Relaxed structures: Co2Zn11

One point defect at a time was put into Co2Zn11: Co vacancy; Co-on-Zn antisite (site 1 of 3); Zn vacancy (site 2 of 3). The perfect cell has 26 atoms. Its lattice was held, and the atoms relaxed.

A neutral Co vacancy in Co2Zn11 (I-43m), 26-atom cell, relaxed in PBEsol (Quantum ESPRESSO):
{"group": "R3m", "cell": {"a": 12.394, "c": 7.59}, "sites": [["Co", "9b", 0.2193, 0.4386, 0.7773], ["Zn", "3a", 0, 0, 0.2051], ["Zn", "9b", 0.0703, 0.1405, 0.9315], ["Zn", "9b", 0.0999, 0.55, 0.2869], ["Zn", "9b", 0.101, 0.5505, 0.9128], ["Zn", "9b", 0.1725, 0.0862, 0.4419], ["Zn", "9b", 0.2162, 0.4324, 0.4287], ["Zn", "18c", 0.0124, 0.3766, 0.6335]]}

A neutral Co-on-Zn antisite (site 1 of 3) in Co2Zn11 (I-43m), 26-atom cell, spin-polarized, relaxed in PBEsol (Quantum ESPRESSO):
{"group": "Fmm2", "cell": {"a": 12.394, "b": 12.394, "c": 8.764}, "sites": [["Co", "4a", 0, 0, 0.6519], ["Co", "8c", 0, 0.174, 0.8297], ["Co", "8d", 0.1689, 0, 0.17], ["Zn", "4a", 0, 0, 0.3622], ["Zn", "8c", 0, 0.1093, 0.11], ["Zn", "8c", 0, 0.1858, 0.5398], ["Zn", "8d", 0.1006, 0, 0.8987], ["Zn", "8d", 0.1918, 0, 0.4538], ["Zn", "16e", 0.1366, 0.1783, 0.304], ["Zn", "16e", 0.1692, 0.1212, 0.6907], ["Zn", "16e", 0.1781, 0.1759, 0.0007]]}

A neutral Zn vacancy (site 2 of 3) in Co2Zn11 (I-43m), 26-atom cell, spin-polarized, relaxed in PBEsol (Quantum ESPRESSO):
{"group": "R3m", "cell": {"a": 12.394, "c": 7.59}, "sites": [["Co", "3a", 0, 0, 0.3323], ["Co", "9b", 0.1021, 0.5511, 0.5545], ["Zn", "9b", 0.0768, 0.1536, 0.5756], ["Zn", "9b", 0.0973, 0.5486, 0.9067], ["Zn", "9b", 0.1356, 0.0678, 0.0599], ["Zn", "9b", 0.2166, 0.4331, 0.0431], ["Zn", "9b", 0.2192, 0.4385, 0.4305], ["Zn", "18c", 0.0434, 0.3437, 0.6941]]}
